Relaxed structures: Cs4TlBi3

One point defect at a time was put into Cs4TlBi3: Tl vacancy; Bi vacancy (site 2 of 3). The perfect cell has 32 atoms. Its lattice was held, and the atoms relaxed.

Cs4TlBi3 (Pmm2), relaxed in r2SCAN+rVV10:
{"group": "Pmm2", "cell": {"a": 4.789, "b": 6.0, "c": 13.922}, "sites": [["Bi", "1a", 0, 0, 0.1944], ["Bi", "1c", 0.5, 0, 0.0627], ["Bi", "1d", 0.5, 0.5, 0.5647], ["Cs", "1a", 0, 0, 0.4791], ["Cs", "1b", 0, 0.5, 0.9984], ["Cs", "1c", 0.5, 0, 0.7724], ["Cs", "1d", 0.5, 0.5, 0.2697], ["Tl", "1b", 0, 0.5, 0.7014]]}

A neutral Tl vacancy in Cs4TlBi3 (Pmm2), 32-atom cell, relaxed in r2SCAN:
{"group": "Fmm2", "cell": {"a": 12.135, "b": 19.412, "c": 28.279}, "sites": [["Bi", "8b", 0.25, 0.25, 0.4047], ["Bi", "8c", 0, 0.1193, 0.7191], ["Bi", "8c", 0, 0.1332, 0.2119], ["Bi", "8d", 0.2498, 0, 0.9031], ["Bi", "16e", 0.249, 0.1241, 0.9685], ["Cs", "4a", 0, 0, 0.5007], ["Cs", "4a", 0, 0, 0.9999], ["Cs", "8b", 0.25, 0.25, 0.2612], ["Cs", "8c", 0, 0.1245, 0.8647], ["Cs", "8c", 0, 0.1265, 0.3648], ["Cs", "8c", 0, 0.2487, 0.501], ["Cs", "8d", 0.2319, 0, 0.2567], ["Cs", "16e", 0.2469, 0.1249, 0.6166], ["Tl", "4a", 0, 0, 0.65], ["Tl", "8c", 0, 0.2451, 0.6496]]}

A neutral Tl vacancy in Cs4TlBi3 (Pmm2), 32-atom cell, relaxed in PBEsol:
{"group": "Fmm2", "cell": {"a": 11.861, "b": 19.172, "c": 27.837}, "sites": [["Bi", "8b", 0.25, 0.25, 0.4042], ["Bi", "8c", 0, 0.1199, 0.7194], ["Bi", "8c", 0, 0.132, 0.2121], ["Bi", "8d", 0.2498, 0, 0.9025], ["Bi", "16e", 0.249, 0.124, 0.9688], ["Cs", "4a", 0, 0, 0.5012], ["Cs", "4a", 0, 0, 0.9997], ["Cs", "8b", 0.25, 0.25, 0.2613], ["Cs", "8c", 0, 0.1247, 0.8649], ["Cs", "8c", 0, 0.1264, 0.3649], ["Cs", "8c", 0, 0.2486, 0.5014], ["Cs", "8d", 0.2323, 0, 0.2571], ["Cs", "16e", 0.2474, 0.125, 0.6162], ["Tl", "4a", 0, 0, 0.6497], ["Tl", "8c", 0, 0.245, 0.6492]]}

A neutral Bi vacancy (site 2 of 3) in Cs4TlBi3 (Pmm2), 32-atom cell, relaxed in r2SCAN:
{"group": "Fmm2", "cell": {"a": 12.135, "b": 19.412, "c": 28.279}, "sites": [["Bi", "4a", 0, 0, 0.8436], ["Bi", "8b", 0.25, 0.25, 0.0922], ["Bi", "8c", 0, 0.244, 0.3408], ["Bi", "8d", 0.2485, 0, 0.5923], ["Bi", "16e", 0.2494, 0.125, 0.5275], ["Cs", "4a", 0, 0, 0.494], ["Cs", "4a", 0, 0, 0.992], ["Cs", "8b", 0.25, 0.25, 0.2372], ["Cs", "8c", 0, 0.124, 0.1248], ["Cs", "8c", 0, 0.126, 0.6243], ["Cs", "8c", 0, 0.2499, 0.4915], ["Cs", "8d", 0.2447, 0, 0.7365], ["Cs", "16e", 0.2383, 0.1288, 0.8847], ["Tl", "8c", 0, 0.1141, 0.282], ["Tl", "8c", 0, 0.1249, 0.7751]]}

A neutral Bi vacancy (site 2 of 3) in Cs4TlBi3 (Pmm2), 32-atom cell, relaxed in PBEsol:
{"group": "Fmm2", "cell": {"a": 11.861, "b": 19.172, "c": 27.837}, "sites": [["Bi", "4a", 0, 0, 0.8447], ["Bi", "8b", 0.25, 0.25, 0.0926], ["Bi", "8c", 0, 0.2366, 0.337], ["Bi", "8d", 0.2481, 0, 0.5917], ["Bi", "16e", 0.2497, 0.1254, 0.5268], ["Cs", "4a", 0, 0, 0.4911], ["Cs", "4a", 0, 0, 0.9908], ["Cs", "8b", 0.25, 0.25, 0.2385], ["Cs", "8c", 0, 0.123, 0.1272], ["Cs", "8c", 0, 0.1267, 0.6247], ["Cs", "8c", 0, 0.2497, 0.4893], ["Cs", "8d", 0.2248, 0, 0.735], ["Cs", "16e", 0.237, 0.1296, 0.8836], ["Tl", "8c", 0, 0.0865, 0.2888], ["Tl", "8c", 0, 0.1288, 0.7771]]}

A neutral Bi vacancy (site 2 of 3) in Cs4TlBi3 (Pmm2), 32-atom cell, relaxed in r2SCAN+rVV10:
{"group": "Fmm2", "cell": {"a": 12.0, "b": 19.155, "c": 27.843}, "sites": [["Bi", "4a", 0, 0, 0.8439], ["Bi", "8b", 0.25, 0.25, 0.0932], ["Bi", "8c", 0, 0.238, 0.339], ["Bi", "8d", 0.2483, 0, 0.5923], ["Bi", "16e", 0.2496, 0.1253, 0.5267], ["Cs", "4a", 0, 0, 0.4893], ["Cs", "4a", 0, 0, 0.991], ["Cs", "8b", 0.25, 0.25, 0.2386], ["Cs", "8c", 0, 0.1233, 0.128], ["Cs", "8c", 0, 0.1264, 0.6246], ["Cs", "8c", 0, 0.2497, 0.9895], ["Cs", "8d", 0.2278, 0, 0.735], ["Cs", "16e", 0.2386, 0.1288, 0.884], ["Tl", "8c", 0, 0.0908, 0.2862], ["Tl", "8c", 0, 0.1294, 0.776]]}
